Relaxed structures: Li2RhGa

One point defect at a time was put into strained Li2RhGa: Li vacancy (next to 4 Ga, 4 Li and 6 Rh); Rh-on-Ga antisite. The perfect cell has 32 atoms. Its lattice was held, and the atoms relaxed.

Li2RhGa (I-4m2), under -3% of biaxial strain in the (001) plane, relaxed in PBEsol (VASP):
{"group": "I-4m2", "cell": {"a": 4.057, "c": 6.18}, "sites": [["Ga", "2d", 0, 0.5, 0.75], ["Li", "2b", 0, 0, 0.5], ["Li", "2c", 0, 0.5, 0.25], ["Rh", "2a", 0, 0, 0]]}

A neutral Li vacancy (next to 4 Ga, 4 Li and 6 Rh) in Li2RhGa (I-4m2), under -3% of biaxial strain in the (001) plane, 32-atom cell, relaxed in PBEsol (VASP):
{"group": "I-4m2", "cell": {"a": 8.113, "c": 12.361}, "sites": [["Ga", "8i", 0, 0.2481, 0.3765], ["Ga", "8i", 0, 0.2581, 0.8697], ["Li", "2c", 0, 0.5, 0.25], ["Li", "4e", 0, 0, 0.2506], ["Li", "8g", 0.2499, 0.2499, 0], ["Li", "8i", 0, 0.2466, 0.123], ["Li", "8i", 0, 0.2657, 0.6343], ["Rh", "2a", 0, 0, 0], ["Rh", "2b", 0, 0, 0.5], ["Rh", "4f", 0, 0.5, 0.0032], ["Rh", "8h", 0.244, 0.256, 0.25]]}

A neutral Rh-on-Ga antisite in Li2RhGa (I-4m2), under -3% of biaxial strain in the (001) plane, 32-atom cell, relaxed in PBEsol (VASP):
{"group": "I-4m2", "cell": {"a": 8.113, "c": 12.361}, "sites": [["Ga", "2d", 0, 0.5, 0.75], ["Ga", "4e", 0, 0, 0.249], ["Ga", "8g", 0.2497, 0.2497, 0.5], ["Li", "2a", 0, 0, 0], ["Li", "2b", 0, 0, 0.5], ["Li", "4f", 0, 0.5, 0.0038], ["Li", "8h", 0.2458, 0.2542, 0.25], ["Li", "8i", 0, 0.2504, 0.1244], ["Li", "8i", 0, 0.251, 0.6255], ["Rh", "2c", 0, 0.5, 0.25], ["Rh", "8i", 0, 0.246, 0.3759], ["Rh", "8i", 0, 0.2515, 0.8746]]}
